Relaxed structures: Cd2PI

Biaxial strain was applied to Cd2PI in the (0001) plane. Positive strain is tensile. Indices refer to the conventional cell of the ordered crystal (P3m1). The atoms and the rest of the lattice relaxed, so that the only stress is the imposed one.

Cd2PI (P3m1), relaxed in LDA (CP2K):
{"group": "P3m1", "cell": {"a": 4.319, "c": 7.474}, "sites": [["Cd", "1b", "1/3", "2/3", 0.0732], ["Cd", "1c", "2/3", "1/3", 0.4176], ["I", "1c", "2/3", "1/3", 0.8606], ["P", "1b", "1/3", "2/3", 0.3985]]}

Cd2PI (P3m1), -0.8% biaxial strain in the (0001) plane, relaxed in rev-vdW-DF2 (VASP):
{"group": "P3m1", "cell": {"a": 4.358, "c": 7.67}, "sites": [["Cd", "1b", "1/3", "2/3", 0.0748], ["Cd", "1c", "2/3", "1/3", 0.4194], ["I", "1c", "2/3", "1/3", 0.8598], ["P", "1b", "1/3", "2/3", 0.3959]]}

Cd2PI (P3m1), -0.8% biaxial strain in the (0001) plane, relaxed in LDA (CP2K):
{"group": "P3m1", "cell": {"a": 4.285, "c": 7.508}, "sites": [["Cd", "1b", "1/3", "2/3", 0.0739], ["Cd", "1c", "2/3", "1/3", 0.4188], ["I", "1c", "2/3", "1/3", 0.8598], ["P", "1b", "1/3", "2/3", 0.3976]]}

Cd2PI (P3m1), -1.6% biaxial strain in the (0001) plane, relaxed in rev-vdW-DF2 (VASP):
{"group": "P3m1", "cell": {"a": 4.322, "c": 7.703}, "sites": [["Cd", "1b", "1/3", "2/3", 0.0753], ["Cd", "1c", "2/3", "1/3", 0.4208], ["I", "1c", "2/3", "1/3", 0.8589], ["P", "1b", "1/3", "2/3", 0.3949]]}

Cd2PI (P3m1), -1.6% biaxial strain in the (0001) plane, relaxed in LDA (CP2K):
{"group": "P3m1", "cell": {"a": 4.25, "c": 7.544}, "sites": [["Cd", "1b", "1/3", "2/3", 0.0745], ["Cd", "1c", "2/3", "1/3", 0.4202], ["I", "1c", "2/3", "1/3", 0.8589], ["P", "1b", "1/3", "2/3", 0.3964]]}

Cd2PI (P3m1), -2.4% biaxial strain in the (0001) plane, relaxed in rev-vdW-DF2 (VASP):
{"group": "P3m1", "cell": {"a": 4.287, "c": 7.738}, "sites": [["Cd", "1b", "1/3", "2/3", 0.0758], ["Cd", "1c", "2/3", "1/3", 0.4224], ["I", "1c", "2/3", "1/3", 0.8581], ["P", "1b", "1/3", "2/3", 0.3936]]}

Cd2PI (P3m1), -2.4% biaxial strain in the (0001) plane, relaxed in LDA (CP2K):
{"group": "P3m1", "cell": {"a": 4.216, "c": 7.581}, "sites": [["Cd", "1b", "1/3", "2/3", 0.075], ["Cd", "1c", "2/3", "1/3", 0.4219], ["I", "1c", "2/3", "1/3", 0.858], ["P", "1b", "1/3", "2/3", 0.3951]]}

Cd2PI (P3m1), -2.4% biaxial strain in the (0001) plane, other dimensions held, relaxed in rev-vdW-DF2 (VASP):
{"group": "P3m1", "cell": {"a": 4.287, "c": 7.636}, "sites": [["Cd", "1b", "1/3", "2/3", 0.0749], ["Cd", "1c", "2/3", "1/3", 0.4228], ["I", "1c", "2/3", "1/3", 0.8561], ["P", "1b", "1/3", "2/3", 0.3962]]}

Cd2PI (P3m1), -2.4% biaxial strain in the (0001) plane, other dimensions held, relaxed in LDA (CP2K):
{"group": "P3m1", "cell": {"a": 4.216, "c": 7.473}, "sites": [["Cd", "1b", "1/3", "2/3", 0.0741], ["Cd", "1c", "2/3", "1/3", 0.4218], ["I", "1c", "2/3", "1/3", 0.856], ["P", "1b", "1/3", "2/3", 0.3981]]}
